Relaxed structures: HfB2

In HfB2, one Hf atom in 18 was replaced by Y or La. All runs used one cell of 54 atoms, in which the atoms and the lattice relaxed.

HfB2 (P-3m1), relaxed in PBE:
{"group": "P-3m1", "cell": {"a": 3.145, "c": 3.488}, "sites": [["B", "2d", "1/3", "2/3", 0.5002], ["Hf", "1a", 0, 0, 0]]}

Y substituting for Hf in HfB2 (P-3m1), 1 in 18, relaxed in r2SCAN:
{"group": "R-3m", "cell": {"a": 9.433, "c": 20.996}, "sites": [["B", "18h", 0.1089, 0.5545, 0.7511], ["B", "18h", 0.1089, 0.5545, 0.582], ["B", "18h", 0.1109, 0.2217, 0.583], ["B", "18h", 0.1109, 0.2218, 0.7503], ["B", "18h", 0.111, 0.222, 0.4169], ["B", "18h", 0.111, 0.2221, 0.2497], ["Hf", "3b", 0, 0, 0.5], ["Hf", "6c", 0, 0, 0.1669], ["Hf", "6c", 0, 0, 0.3333], ["Hf", "18f", 0, 0.3343, 0], ["Hf", "18g", 0, 0.3329, 0.5], ["Y", "3a", 0, 0, 0]]}

Y substituting for Hf in HfB2 (P-3m1), 1 in 18, relaxed in PBE:
{"group": "R-3m", "cell": {"a": 9.458, "c": 21.029}, "sites": [["B", "18h", 0.1091, 0.5545, 0.7511], ["B", "18h", 0.1091, 0.5545, 0.5821], ["B", "18h", 0.1109, 0.2218, 0.583], ["B", "18h", 0.1109, 0.2219, 0.7503], ["B", "18h", 0.111, 0.222, 0.4168], ["B", "18h", 0.111, 0.2221, 0.2497], ["Hf", "3b", 0, 0, 0.5], ["Hf", "6c", 0, 0, 0.1668], ["Hf", "6c", 0, 0, 0.3333], ["Hf", "18f", 0, 0.3341, 0], ["Hf", "18g", 0, 0.3329, 0.5], ["Y", "3a", 0, 0, 0]]}

La substituting for Hf in HfB2 (P-3m1), 1 in 18, relaxed in r2SCAN:
{"group": "R-3m", "cell": {"a": 9.456, "c": 21.198}, "sites": [["B", "18h", 0.1063, 0.5531, 0.7532], ["B", "18h", 0.1063, 0.5532, 0.5798], ["B", "18h", 0.1105, 0.2209, 0.5827], ["B", "18h", 0.1106, 0.2213, 0.7506], ["B", "18h", 0.1109, 0.2217, 0.4172], ["B", "18h", 0.111, 0.222, 0.2495], ["Hf", "3b", 0, 0, 0.5], ["Hf", "6c", 0, 0, 0.1673], ["Hf", "6c", 0, 0, 0.3333], ["Hf", "18f", 0, 0.3354, 0], ["Hf", "18g", 0, 0.3321, 0.5], ["La", "3a", 0, 0, 0]]}

La substituting for Hf in HfB2 (P-3m1), 1 in 18, relaxed in PBE:
{"group": "R-3m", "cell": {"a": 9.481, "c": 21.223}, "sites": [["B", "18h", 0.1064, 0.5532, 0.7531], ["B", "18h", 0.1065, 0.5532, 0.5799], ["B", "18h", 0.1105, 0.2209, 0.5828], ["B", "18h", 0.1106, 0.2213, 0.7506], ["B", "18h", 0.1109, 0.2218, 0.4172], ["B", "18h", 0.111, 0.222, 0.2496], ["Hf", "3b", 0, 0, 0.5], ["Hf", "6c", 0, 0, 0.1672], ["Hf", "6c", 0, 0, 0.3333], ["Hf", "18f", 0, 0.3353, 0], ["Hf", "18g", 0, 0.3322, 0.5], ["La", "3a", 0, 0, 0]]}
